Relaxed structures: Ta2RuCu

In Ta2RuCu, every Cu atom was replaced by Al, Ag or Pt. Each began in the structure of Ta2RuCu, and the atoms and the lattice relaxed within its symmetry.

Ta2RuCu (I4/mmm), relaxed in AM05 (VASP):
{"group": "I4/mmm", "cell": {"a": 3.972, "c": 7.556}, "sites": [["Cu", "2b", 0, 0, 0.5], ["Ru", "2a", 0, 0, 0], ["Ta", "4d", 0, 0.5, 0.25]]}

Ta2RuCu (I4/mmm), relaxed in BLYP (SIESTA):
{"group": "I4/mmm", "cell": {"a": 4.062, "c": 7.758}, "sites": [["Cu", "2b", 0, 0, 0.5], ["Ru", "2a", 0, 0, 0], ["Ta", "4d", 0, 0.5, 0.25]]}

Ta2RuAl (I4/mmm), unstable to distortion according to a learned potential, relaxed in r2SCAN (our DFT code):
{"group": "I4/mmm", "cell": {"a": 3.926, "c": 8.329}, "sites": [["Al", "2b", 0, 0, 0.5], ["Ru", "2a", 0, 0, 0], ["Ta", "4d", 0, 0.5, 0.25]]}

Ta2RuAl (I4/mmm), unstable to distortion according to a learned potential, relaxed in BLYP (SIESTA):
{"group": "I4/mmm", "cell": {"a": 3.958, "c": 8.63}, "sites": [["Al", "2b", 0, 0, 0.5], ["Ru", "2a", 0, 0, 0], ["Ta", "4d", 0, 0.5, 0.25]]}

Ta2RuAg (I4/mmm), relaxed in r2SCAN (our DFT code):
{"group": "I4/mmm", "cell": {"a": 4.06, "c": 7.905}, "sites": [["Ag", "2b", 0, 0, 0.5], ["Ru", "2a", 0, 0, 0], ["Ta", "4d", 0, 0.5, 0.25]]}

Ta2RuAg (I4/mmm), relaxed in BLYP (SIESTA):
{"group": "I4/mmm", "cell": {"a": 4.132, "c": 8.081}, "sites": [["Ag", "2b", 0, 0, 0.5], ["Ru", "2a", 0, 0, 0], ["Ta", "4d", 0, 0.5, 0.25]]}

Ta2RuPt (I4/mmm), relaxed in AM05 (VASP):
{"group": "I4/mmm", "cell": {"a": 4.029, "c": 7.678}, "sites": [["Pt", "2b", 0, 0, 0.5], ["Ru", "2a", 0, 0, 0], ["Ta", "4d", 0, 0.5, 0.25]]}

Ta2RuPt (I4/mmm), relaxed in BLYP (SIESTA):
{"group": "I4/mmm", "cell": {"a": 4.135, "c": 7.859}, "sites": [["Pt", "2b", 0, 0, 0.5], ["Ru", "2a", 0, 0, 0], ["Ta", "4d", 0, 0.5, 0.25]]}

Ta2RuAl (I4/mmm), held on the lattice of Ta2RuCu, relaxed in PBEsol (our DFT code):
{"group": "I4/mmm", "cell": {"a": 3.975, "c": 7.574}, "sites": [["Al", "2b", 0, 0, 0.5], ["Ru", "2a", 0, 0, 0], ["Ta", "4d", 0, 0.5, 0.25]]}

Ta2RuAl (I4/mmm), held on the lattice of Ta2RuCu, relaxed in r2SCAN (our DFT code):
{"group": "I4/mmm", "cell": {"a": 4.003, "c": 7.588}, "sites": [["Al", "2b", 0, 0, 0.5], ["Ru", "2a", 0, 0, 0], ["Ta", "4d", 0, 0.5, 0.25]]}

Ta2RuAl (I4/mmm), held on the lattice of Ta2RuCu, relaxed in BLYP (SIESTA):
{"group": "I4/mmm", "cell": {"a": 4.062, "c": 7.759}, "sites": [["Al", "2b", 0, 0, 0.5], ["Ru", "2a", 0, 0, 0], ["Ta", "4d", 0, 0.5, 0.25]]}
